Orthorhombic Mn5FeGe2 from first principles

The starting structure is that of Mn3Ge (P6_3/mmc), with 1/6 of the Mn replaced by Fe in one ordered arrangement.

Structure relaxed by PBEsol in the program VASP. Also run on that structure: LDA (GPAW). Relaxed separately: the machine-learned potential PET-OMat-S.

Computing times, on virtual CPUs of a shared Intel Xeon server
Method | k-points | One run
PBEsol (VASP) | 10×9×9 | not given
LDA (GPAW) | 10×9×9 | 9.8 min on 8 CPUs
PET-OMat-S | n/a | under 1 s on 1 CPU
One run is the wall time to compute the 8-atom cell from scratch, at fixed geometry with those k-points, plus any analysis of its bands, orbitals and charges, which differs between methods.

The formation energy's elemental references include antiferromagnetic fcc Mn. The density of states is a broadened average over interpolated bands, and can be 20% or more from the value at the Fermi level itself. The spins were started parallel, and another order may lie lower.

Property | PBEsol | PET-OMat-S | LDA
Formation energy (eV/atom) | −0.114 | −0.094 | n/a
Spin moment per atom (μB) | 1.15 | n/a | 1.04
Volume per atom (Å³) | 11.47 | 12.15 | n/a
Density of states at E_F (states/eV per atom) | 0.82 | n/a | 1.18

It has no band gap in PBEsol, and the states at the Fermi level are mainly Mn d.

At 0 K, PET-OMat-S finds almost no stiffness against one strain.

data_Mn5FeGe2
_symmetry_space_group_name_H-M 'Amm2'
_symmetry_Int_Tables_number 38
_cell_length_a 4.102
_cell_length_b 5.096
_cell_length_c 8.778
_cell_angle_alpha 90
_cell_angle_beta 90
_cell_angle_gamma 90
loop_
_atom_site_label
_atom_site_fract_x
_atom_site_fract_y
_atom_site_fract_z
Mn1 0 0.2597 0.4194
Mn2 0 0 0.1612
Mn3 0.5 0.241 0.0803
Fe1 0.5 0 0.8395
Ge1 0 0 0.6667
Ge2 0.5 0 0.3332